Crystal record: La2FeAlO6 (I4/m)

The starting structure is that of LaAlO3 (I4/mcm), with 1/2 of the Al replaced by Fe in one ordered arrangement.

How was it computed?
Structure relaxed by PBE in the program VASP. Also run on that structure: LAK (VASP) and all-electron LDA (FLEUR). Relaxed separately: the machine-learned potential MACE-MPA-0.

Computing times, on virtual CPUs of a shared server
Method | k-points | One run
PBE (VASP) | 8×8×8 | not given
LDA (FLEUR) | 8×8×8 | 12 min on 8 CPUs
LAK (VASP) | 8×8×8 | not given
MACE-MPA-0 | n/a | under 1 s on 1 CPU
One run is the wall time to compute the 10-atom cell from scratch, at fixed geometry with those k-points, plus any analysis of its bands, orbitals and charges, which differs between methods.

The density of states is a broadened average over interpolated bands, and can be 20% or more from the value at the Fermi level itself. The spins were started parallel, and another order may lie lower. A review of the runs doubts the volume per atom, band gap, density of states, spin moment per atom and formation energy from PBE (VASP), as the run may have ended in a false, metastable or unconverged electronic or spin state.

Where are the atoms?
Tetragonal, I4/m (No. 87), with a = 5.430 Å, c = 7.757 Å
O 8h (0.204, 0.287, 0), 4e (0, 0, 0.246)
Al 2a (0, 0, 0)
Fe 2b (0, 0, 1/2)
La 4d (0, 1/2, 1/4)

What is known of its stability?
At 0 K, MACE-MPA-0 finds it unstable, with imaginary vibration at the zone centre (down to 110i cm⁻¹).

What does the calculation predict?
Property | Method and value
Band gap (eV) | PBE gives 0.00, LAK gives 1.86, LDA gives 0.00
Formation energy (eV/atom) | PBE gives −2.780
Spin moment per atom (μB) | PBE gives 0.26, LAK gives 0.50, LDA gives 0.47
Volume per atom (Å³) | PBE gives 11.43, MACE-MPA-0 gives 11.81
Density of states at E_F (states/eV per atom) | PBE gives 0.84, LDA gives 0.32

It has no band gap in PBE, and the states at the Fermi level are mainly Fe d.